Relaxed structures: PtPdNi2Ge4

Biaxial strain was applied to PtPdNi2Ge4 in the (001) plane. Positive strain is tensile. Indices refer to the conventional cell of the ordered crystal (Pm). The atoms and the rest of the lattice relaxed, so that the only stress is the imposed one.

PtPdNi2Ge4 (Pm), relaxed in PBE (CP2K):
{"group": "Pm", "cell": {"a": 5.62, "b": 3.596, "c": 6.095, "beta": 90.13}, "sites": [["Ge", "1a", 0.3094, 0, 0.1431], ["Ge", "1a", 0.81, 0, 0.8563], ["Ge", "1b", 0.1823, 0.5, 0.6828], ["Ge", "1b", 0.6877, 0.5, 0.3163], ["Ni", "1b", 0.0067, 0.5, 0.0532], ["Ni", "1b", 0.5047, 0.5, 0.9474], ["Pd", "1a", 0.4992, 0, 0.5669], ["Pt", "1a", 0, 0, 0.4339]]}

PtPdNi2Ge4 (Pm), -1% biaxial strain in the (001) plane, relaxed in PBEsol (VASP):
{"group": "Pm", "cell": {"a": 5.462, "b": 3.497, "c": 6.043, "beta": 90.08}, "sites": [["Ge", "1a", 0.3115, 0, 0.1437], ["Ge", "1a", 0.8108, 0, 0.8555], ["Ge", "1b", 0.1814, 0.5, 0.6861], ["Ge", "1b", 0.6835, 0.5, 0.3137], ["Ni", "1b", 0.0075, 0.5, 0.0549], ["Ni", "1b", 0.5071, 0.5, 0.9452], ["Pd", "1a", 0.4987, 0, 0.5672], ["Pt", "1a", 0.9994, 0, 0.4337]]}

PtPdNi2Ge4 (Pm), -1% biaxial strain in the (001) plane, relaxed in PBE (CP2K):
{"group": "Pm", "cell": {"a": 5.564, "b": 3.56, "c": 6.162, "beta": 90.13}, "sites": [["Ge", "1a", 0.3093, 0, 0.1447], ["Ge", "1a", 0.8093, 0, 0.8552], ["Ge", "1b", 0.182, 0.5, 0.6851], ["Ge", "1b", 0.687, 0.5, 0.314], ["Ni", "1b", 0.0069, 0.5, 0.0526], ["Ni", "1b", 0.5051, 0.5, 0.9476], ["Pd", "1a", 0.4999, 0, 0.5663], ["Pt", "1a", 0.0006, 0, 0.4346]]}

PtPdNi2Ge4 (Pm), +1% biaxial strain in the (001) plane, relaxed in PBEsol (VASP):
{"group": "Pm", "cell": {"a": 5.572, "b": 3.568, "c": 5.911, "beta": 90.08}, "sites": [["Ge", "1a", 0.3115, 0, 0.1405], ["Ge", "1a", 0.8119, 0, 0.8579], ["Ge", "1b", 0.1822, 0.5, 0.6814], ["Ge", "1b", 0.6853, 0.5, 0.3187], ["Ni", "1b", 0.0069, 0.5, 0.0553], ["Ni", "1b", 0.5064, 0.5, 0.9454], ["Pd", "1a", 0.4975, 0, 0.5685], ["Pt", "1a", 0.9983, 0, 0.4323]]}

PtPdNi2Ge4 (Pm), +1% biaxial strain in the (001) plane, relaxed in PBE (CP2K):
{"group": "Pm", "cell": {"a": 5.676, "b": 3.632, "c": 6.03, "beta": 90.13}, "sites": [["Ge", "1a", 0.3094, 0, 0.1414], ["Ge", "1a", 0.8107, 0, 0.8575], ["Ge", "1b", 0.1826, 0.5, 0.6805], ["Ge", "1b", 0.6886, 0.5, 0.3187], ["Ni", "1b", 0.0063, 0.5, 0.0536], ["Ni", "1b", 0.504, 0.5, 0.9475], ["Pd", "1a", 0.4988, 0, 0.5675], ["Pt", "1a", 0.9997, 0, 0.4332]]}

PtPdNi2Ge4 (Pm), +2% biaxial strain in the (001) plane, relaxed in PBEsol (VASP):
{"group": "Pm", "cell": {"a": 5.627, "b": 3.603, "c": 5.847, "beta": 90.09}, "sites": [["Ge", "1a", 0.3116, 0, 0.1388], ["Ge", "1a", 0.8125, 0, 0.8591], ["Ge", "1b", 0.1826, 0.5, 0.6791], ["Ge", "1b", 0.6863, 0.5, 0.3212], ["Ni", "1b", 0.0065, 0.5, 0.0554], ["Ni", "1b", 0.5057, 0.5, 0.9455], ["Pd", "1a", 0.497, 0, 0.5692], ["Pt", "1a", 0.9979, 0, 0.4316]]}

PtPdNi2Ge4 (Pm), +2% biaxial strain in the (001) plane, relaxed in PBE (CP2K):
{"group": "Pm", "cell": {"a": 5.732, "b": 3.668, "c": 5.965, "beta": 90.13}, "sites": [["Ge", "1a", 0.3095, 0, 0.1397], ["Ge", "1a", 0.8114, 0, 0.8587], ["Ge", "1b", 0.1828, 0.5, 0.6782], ["Ge", "1b", 0.6895, 0.5, 0.3211], ["Ni", "1b", 0.0059, 0.5, 0.054], ["Ni", "1b", 0.5032, 0.5, 0.9476], ["Pd", "1a", 0.4983, 0, 0.5682], ["Pt", "1a", 0.9993, 0, 0.4325]]}

PtPdNi2Ge4 (Pm), +2% biaxial strain in the (001) plane, other dimensions held, relaxed in PBEsol (VASP):
{"group": "Pm", "cell": {"a": 5.627, "b": 3.603, "c": 5.976, "beta": 90.08}, "sites": [["Ge", "1a", 0.3093, 0, 0.1412], ["Ge", "1a", 0.81, 0, 0.8574], ["Ge", "1b", 0.1839, 0.5, 0.6806], ["Ge", "1b", 0.6884, 0.5, 0.3191], ["Ni", "1b", 0.0054, 0.5, 0.0532], ["Ni", "1b", 0.5041, 0.5, 0.9477], ["Pd", "1a", 0.4991, 0, 0.5675], ["Pt", "1a", 0.9999, 0, 0.4333]]}

PtPdNi2Ge4 (Pm), +2% biaxial strain in the (001) plane, other dimensions held, relaxed in PBE (CP2K):
{"group": "Pm", "cell": {"a": 5.732, "b": 3.668, "c": 6.096, "beta": 90.13}, "sites": [["Ge", "1a", 0.3073, 0, 0.1422], ["Ge", "1a", 0.8088, 0, 0.8572], ["Ge", "1b", 0.1842, 0.5, 0.6796], ["Ge", "1b", 0.6918, 0.5, 0.3192], ["Ni", "1b", 0.0046, 0.5, 0.0513], ["Ni", "1b", 0.5013, 0.5, 0.9497], ["Pd", "1a", 0.5005, 0, 0.5666], ["Pt", "1a", 0.0014, 0, 0.4342]]}
